Relaxed structures: MgCdZnS3

Films of MgCdZnS3 were cut with (010) or (100) faces. Each has the bulk's composition, and bare surfaces. Indices refer to the conventional cell of the ordered crystal (Imm2). On the tetragonal axes of the simpler crystal in which Mg and Zn aren't told apart, (010) is of the type {100} and (100) is of the type {100}. The in-plane lattice was held at the bulk's, and all atoms relaxed.

MgCdZnS3 (Imm2), relaxed in HSE06 (VASP):
{"group": "Imm2", "cell": {"a": 3.989, "b": 3.991, "c": 17.043}, "sites": [["Cd", "2b", 0, 0.5, 0.9976], ["Mg", "2b", 0, 0.5, 0.6717], ["S", "2a", 0, 0, 0.2547], ["S", "2a", 0, 0, 0.5894], ["S", "2a", 0, 0, 0.9061], ["Zn", "2b", 0, 0.5, 0.3305]]}

The (010) surface of MgCdZnS3 (Imm2), 7.9 Å film, relaxed in HSE06 (VASP):
24
Lattice="3.9907 0 0 0 17.0473 0 0 0 18.9404" pbc="T T F"
S 0 10.076 6.287
S 0 4.275 6.374
S 0 15.347 6.356
Cd 1.995 8.771 6.845
Mg 1.995 3.157 6.934
Zn 1.995 14.39 6.991
Zn 0 5.56 8.292
Mg 0 11.351 8.33
S 1.995 6.858 8.441
Cd 0 16.871 8.359
S 1.995 1.391 8.565
S 1.995 12.761 8.611
S 0 4.237 10.329
S 0 9.914 10.375
S 0 15.382 10.499
Mg 1.995 2.828 10.61
Cd 1.995 8.347 10.581
Zn 1.995 14.084 10.648
Zn 0 5.866 11.949
Mg 0 11.681 12.007
Cd 0 0.247 12.096
S 1.995 6.823 12.584
S 1.995 12.799 12.566
S 1.995 1.552 12.654

The (010) surface of MgCdZnS3 (Imm2), 7.9 Å film, relaxed in PBEsol (GPAW):
24
Lattice="3.9514 0 0 0 16.907 0 0 0 18.9404" pbc="T T F"
S 0 9.97 6.269
S 0 4.276 6.371
S 0 15.23 6.372
Cd 1.976 8.701 6.904
Mg 1.976 3.142 6.983
Zn 1.976 14.302 7.049
Zn 0 5.511 8.294
Mg 0 11.245 8.314
Cd 0 16.71 8.38
S 1.976 6.788 8.453
S 1.976 1.351 8.592
S 1.976 12.668 8.635
S 0 4.215 10.305
S 0 9.804 10.349
S 0 15.242 10.487
Mg 1.976 2.792 10.626
Cd 1.976 8.257 10.561
Zn 1.976 13.965 10.646
Zn 0 5.849 11.891
Cd 0 0.247 12.036
Mg 0 11.596 11.958
S 1.976 6.776 12.569
S 1.976 12.73 12.57
S 1.976 1.516 12.671

The (010) surface of MgCdZnS3 (Imm2), 7.9 Å film, relaxed in r2SCAN (VASP):
24
Lattice="3.9721 0 0 0 17.0328 0 0 0 18.9404" pbc="T T F"
S 0 10.071 6.277
S 0 4.286 6.386
S 0 15.326 6.357
Cd 1.986 8.759 6.863
Mg 1.986 3.158 6.95
Zn 1.986 14.392 7.017
Zn 0 5.549 8.306
Mg 0 11.343 8.32
S 1.986 6.837 8.446
Cd 0 16.844 8.367
S 1.986 1.391 8.579
S 1.986 12.757 8.611
S 0 4.24 10.33
S 0 9.907 10.361
S 0 15.354 10.494
Mg 1.986 2.826 10.62
Cd 1.986 8.328 10.573
Zn 1.986 14.065 10.634
Zn 0 5.876 11.924
Mg 0 11.675 11.99
Cd 0 0.242 12.077
S 1.986 6.809 12.583
S 1.986 12.803 12.554
S 1.986 1.554 12.663

The (100) surface of MgCdZnS3 (Imm2), 7.9 Å film, relaxed in HSE06 (VASP):
24
Lattice="17.0473 0 0 0 3.9927 0 0 0 18.9321" pbc="T T F"
S 1.652 0 6.293
S 13.017 0 6.334
S 6.774 0 6.411
Mg 2.775 1.996 6.867
Cd 8.097 1.996 6.94
Zn 13.984 1.996 6.928
Mg 11.503 0 8.229
Cd 0.155 0 8.287
S 10.094 1.996 8.411
Zn 5.686 0 8.461
S 15.638 1.996 8.535
S 4.385 1.996 8.651
S 12.909 0 10.281
S 7.115 0 10.397
S 1.571 0 10.521
Zn 14.21 1.996 10.471
Cd 8.679 1.996 10.645
Mg 2.98 1.996 10.703
Zn 5.46 0 12.004
Cd 16.621 0 11.992
Mg 11.299 0 12.065
S 15.297 1.996 12.521
S 4.493 1.996 12.598
S 10.176 1.996 12.639

The (100) surface of MgCdZnS3 (Imm2), 7.9 Å film, relaxed in PBEsol (GPAW):
24
Lattice="16.907 0 0 0 3.9572 0 0 0 18.9321" pbc="T T F"
S 1.595 0 6.291
S 12.952 0 6.326
S 6.695 0 6.432
Mg 2.738 1.979 6.905
Cd 7.992 1.979 7.017
Zn 13.884 1.979 6.971
Mg 11.423 0 8.212
Cd 0.163 0 8.3
S 10.001 1.979 8.424
Zn 5.649 0 8.48
S 15.525 1.979 8.558
S 4.371 1.979 8.674
S 12.825 0 10.258
S 7.072 0 10.375
S 1.547 0 10.508
Zn 14.102 1.979 10.452
Cd 8.616 1.979 10.632
Mg 2.97 1.979 10.72
Cd 16.445 0 11.915
Zn 5.431 0 11.961
Mg 11.192 0 12.027
S 15.149 1.979 12.5
S 4.498 1.979 12.606
S 10.049 1.979 12.641

The (100) surface of MgCdZnS3 (Imm2), 7.9 Å film, relaxed in r2SCAN (VASP):
24
Lattice="17.0328 0 0 0 3.9776 0 0 0 18.9321" pbc="T T F"
S 1.664 0 6.288
S 13.04 0 6.337
S 6.712 0 6.434
Mg 2.796 1.989 6.869
Cd 8.043 1.989 6.992
Zn 13.986 1.989 6.951
Mg 11.495 0 8.208
Cd 0.178 0 8.288
S 10.085 1.989 8.398
Zn 5.669 0 8.494
S 15.634 1.989 8.544
S 4.379 1.989 8.678
S 12.895 0 10.254
S 7.118 0 10.388
Zn 14.185 1.989 10.438
S 1.568 0 10.534
Cd 8.695 1.989 10.644
Mg 2.979 1.989 10.725
Cd 16.559 0 11.94
Zn 5.469 0 11.981
Mg 11.312 0 12.064
S 15.229 1.989 12.498
S 4.524 1.989 12.595
S 10.18 1.989 12.644
